Computed properties of TaIrO4 (C2/m)

The starting structure is that of AlTaO4 (C2/m), with Al replaced by Ir.

Method
Structure relaxed by HSE06 in our DFT code. Relaxed separately: r2SCAN (our DFT code) and the machine-learned potential MACE-MPA-0.

Computing times, on virtual CPUs of a shared AMD EPYC server
Method | k-points | One run
HSE06 (our DFT code) | 6×6×4 | 60 s on 4 CPUs
r2SCAN (our DFT code) | 6×6×4 | 60 s on 1 CPU
MS0 (VASP) | 6×6×4 | not given
r2SCAN+D3(BJ)-ATM (our DFT code) | 6×6×4 | 68 s on 2 CPUs
sX-LDA (VASP) | 4×4×2 | not given
MACE-MPA-0 | n/a | under 1 s on 1 CPU
One run is the wall time to compute the 12-atom cell from scratch, at fixed geometry with those k-points, plus any analysis of its bands, orbitals and charges, which differs between methods.

Spin-orbit coupling is left out of the properties listed below, though the crystal holds Ir.

Structure
The crystal is monoclinic (C2/m). Its primitive cell in POSCAR format:
TaIrO4
1.0
6.2325 -1.9892 -0.0316
6.2325 1.9892 -0.0316
-2.0514 0 6.3522
O Ta Ir
8 2 2
Direct
0.6321 0.6321 0.1953
0.3679 0.3679 0.8047
0.0526 0.0526 0.8649
0.9474 0.9474 0.1351
0.8539 0.8539 0.4967
0.1461 0.1461 0.5033
0.7391 0.7391 0.8587
0.2609 0.2609 0.1413
0.1055 0.1055 0.2227
0.8945 0.8945 0.7773
0.2045 0.2045 0.8151
0.7955 0.7955 0.1849

Ta has 6 O at 1.78 to 2.27 Å; Ir has 6 O at 1.98 to 2.07 Å.

Properties
Property | HSE06 | r2SCAN | MACE-MPA-0
Band gap (eV) | 2.83 | 1.51 | n/a
Formation energy (eV/atom) | −1.893 | −1.965 | −1.874
Volume per atom (Å³) | 13.10 | 13.21 | 13.58
Harmonic-mean electron mass (m_e) | n/a | 0.625 | n/a
Highest TO phonon at Γ (cm⁻¹) | n/a | n/a | 864

In HSE06 the gap is direct.

Stability
At 0 K, PBEsol in our DFT code finds no imaginary vibration at the zone centre, though MACE-MPA-0 finds almost no stiffness against one strain.